Relaxed structures: Nb3Pt

One point defect at a time was put into Nb3Pt: Nb vacancy; Pt vacancy. The perfect cell has 32 atoms. Its lattice was held, and the atoms relaxed.

A neutral Nb vacancy in Nb3Pt (Pm-3n), 32-atom cell, relaxed in r2SCAN (VASP):
{"group": "I-4m2", "cell": {"a": 10.337, "c": 10.337}, "sites": [["Nb", "2b", 0, 0, 0.5], ["Nb", "2c", 0, 0.5, 0.25], ["Nb", "2d", 0, 0.5, 0.75], ["Nb", "4e", 0, 0, 0.2407], ["Nb", "4f", 0, 0.5, 0.0001], ["Nb", "16j", 0.1244, 0.246, 0.1222], ["Nb", "16j", 0.1255, 0.2456, 0.6251], ["Pt", "8i", 0, 0.2548, 0.8755], ["Pt", "8i", 0, 0.255, 0.3748]]}

A neutral Pt vacancy in Nb3Pt (Pm-3n), 32-atom cell, relaxed in r2SCAN (VASP):
{"group": "Im-3", "cell": {"a": 10.337}, "sites": [["Nb", "24g", 0, 0.1259, 0.2449], ["Nb", "24g", 0, 0.3752, 0.253], ["Pt", "6b", 0, 0, 0.5], ["Pt", "8c", 0.25, 0.25, 0.25]]}

A neutral Pt vacancy in Nb3Pt (Pm-3n), 32-atom cell, relaxed in PBEsol (Quantum ESPRESSO):
{"group": "Im-3", "cell": {"a": 10.254}, "sites": [["Nb", "24g", 0, 0.1258, 0.2459], ["Nb", "24g", 0, 0.3748, 0.2527], ["Pt", "6b", 0, 0, 0.5], ["Pt", "8c", 0.25, 0.25, 0.25]]}
